Crystal record: RbMnZrF7 (Cmcm)

The starting structure is Materials Project mp-555669.

Method
VASP relaxed the atoms and the lattice in PBE+U, with PBE PAW potentials (F, Mn_pv, Rb_sv, Zr_sv), a 520 eV cutoff, Gaussian smearing of 0.05 eV, U = 3.9 eV on Mn d and 4×4×3 k-points along the computed cell's own vectors. r2SCAN was run once at that geometry, with no U, from the same starting spins. The spins are collinear and spin–orbit coupling is left out, so no moment has an orbital part. An atom's moment is the part within a sphere round it, so the atoms' moments needn't add up to the cell's. In a test, such moments on V to Ni lay typically 0.2 to 0.4 μB from measured ordered moments. In a test, a search of spin orders like the one below ended with antiparallel spins for three in four known antiferromagnets, and with parallel ones for seven in eight ferromagnets.

Computing times, on virtual CPUs of a shared Intel Xeon server
Method | k-points | Work | Runs | Total CPU time
PBE+U (VASP) | 4×4×3 | 1 cell of 20 atoms, relaxed | 3 | 73 min
r2SCAN (VASP) | 4×4×3 | 1 cell of 20 atoms, fixed geometry | 1 | 53 min
A total includes any relaxation, mostly from another method's geometry, and further runs for band edges, spin states, other properties or references, whose cells and meshes can differ.

The PBE+U formation energy is against the pure elements, each relaxed by the same method but with no U on Mn. It includes the fitted corrections of Wang et al. (2021) that the Materials Project uses: −0.462 eV for each F and −1.668 eV for each Mn. In a test on known compounds, such values lay typically 0.05 eV per atom from measured enthalpies, and over 0.18 in one case of ten. It doesn't show whether the crystal is stable against other compounds.

Structure
The crystal is orthorhombic (Cmcm). Its 20-atom cell in extended XYZ format, in Å:
20
Lattice="3.3766 -5.587 0 3.3766 5.587 0 0 0 8.3995" pbc="T T T"
F 4.723 -1.588 6.3
F 2.03 1.588 2.1
F 2.148 1.718 6.3
F 3.377 -3.371 4.142
F 2.03 -1.588 6.3
F 3.377 -3.371 0.058
F 3.377 3.371 8.342
F 4.606 -1.718 2.1
F 4.723 1.588 2.1
F 3.377 -5.522 2.1
F 3.377 5.522 6.3
F 3.377 3.371 4.258
F 4.606 1.718 6.3
F 2.148 -1.718 2.1
Mn 3.377 3.455 2.1
Mn 3.377 -3.455 6.3
Rb 3.377 0 4.2
Rb 3.377 0 0
Zr 3.377 -3.458 2.1
Zr 3.377 3.458 6.3

Spin moments in μB, in the same order of atoms:
PBE+U: 0.01 0.01 0.01 0.02 0.01 0.02 0.02 0.01 0.01 0.01 0.01 0.02 0.01 0.01 4.69 4.69 0.00 0.00 0.02 0.02
r2SCAN: 0.02 0.02 0.02 0.02 0.02 0.02 0.02 0.02 0.02 0.02 0.02 0.02 0.02 0.02 4.65 4.65 0.00 0.00 0.02 0.02

Results
Net spin moment of the 20-atom cell: PBE+U gives 10.00 μB, r2SCAN gives 10.00 μB
Formation energy: PBE+U gives −3.622 eV/atom
Volume: PBE+U gives 15.85 Å³ per atom

In PBE+U the state given has parallel spins, and a gap at the computed k-points. Its spins started with sizes of 5 μB on Mn. The crystal was first relaxed from a start with parallel spins, and one other pattern of signs was then tried at that geometry. The first state is the one given. The other had antiparallel spins that cancel, and lay within 1 meV per atom of Mn of it, above or below. So small a difference leaves the true order open. The relaxation kept the symmetry of the atoms and their starting spins. Any distortions of under 0.02 Å were then averaged out.